Cubic ScMnNi4 from first principles

The starting structure is a calculated one from the Alexandria database (agm002238976).

How was it computed?
r2SCAN: meta-GGA DFT (VASP), gave the structure
PBEsol: plane-wave DFT (VASP), relaxed for itself
SevenNet-0: machine-learned potential, relaxed for itself
LDA: plane-wave DFT (GPAW), at the r2SCAN geometry

Computing times, on virtual CPUs of a shared Intel Xeon server
Method | k-points | One run
r2SCAN (VASP) | 9×9×9 | not given
r2SCAN (GPAW) | 9×9×9 | 8.3 min on 8 CPUs
PBEsol (VASP) | 9×9×9 | not given
LDA (GPAW) | 9×9×9 | 12 min on 2 CPUs
r2SCAN+rVV10 (VASP) | 9×9×9 | not given
rMS-RPBEl (VASP) | 9×9×9 | not given
SevenNet-0 | n/a | under 1 s on 1 CPU
PBEsol+DMFT (w2dynamics) | 16×16×16 | not given
One run is the wall time to compute the 6-atom cell from scratch, at fixed geometry with those k-points, plus any analysis of its bands, orbitals and charges, which differs between methods. DMFT's k-points and times are for primitive cells, which can have fewer atoms, and one run covers its bands and all the iterations of its loop.

The formation energy's elemental references include antiferromagnetic fcc Mn. The density of states is a broadened average over interpolated bands, and can be 20% or more from the value at the Fermi level itself. Bulk ScMnNi4 was computed with parallel spins. At its relaxed geometry under PBEsol, the lower of two antiparallel starts ends about 35 meV per magnetic atom higher, and no other order was tried.

Where are the atoms?
The crystal is cubic (F-43m). Its primitive cell in fractional coordinates:
a, b, c = 4.762, 4.762, 4.762 Å; α, β, γ = 60°, 60°, 60°
Sc 0 0 0
Mn 0.75 0.75 0.75
Ni 0.3756 0.8732 0.3756
Ni 0.3756 0.3756 0.8732
Ni 0.3756 0.3756 0.3756
Ni 0.8732 0.3756 0.3756

What does the calculation predict?
Property | Method and value
Formation energy (eV/atom) | r2SCAN gives −0.391, PBEsol gives −0.300, SevenNet-0 gives −0.320
Spin moment per atom (μB) | r2SCAN gives 0.92, PBEsol gives 0.88, LDA gives 0.87
Volume per atom (Å³) | r2SCAN gives 12.73, PBEsol gives 12.40, SevenNet-0 gives 12.97
Bulk modulus (GPa) | SevenNet-0 gives 158
Density of states at E_F (states/eV per atom) | r2SCAN gives 0.72, PBEsol gives 0.86, LDA gives 0.91

It has no band gap in r2SCAN, and the states at the Fermi level are mainly Ni d. Dynamical mean-field theory (PBEsol+DMFT in w2dynamics; U = 6 eV and J = 0.76 eV on Mn d; U = 8.5 eV and J = 0.93 eV on Ni d) describes the paramagnet at 600 K. Such results depend on U and J. The paramagnet is a metal whose carriers scatter off the localised d electrons of Mn, so no mass enhancement is given. It has unscreened d moments of up to 3.8 μB.

What is known of its stability?
At 0 K, SevenNet-0 finds no imaginary vibration in a supercell of 48 atoms.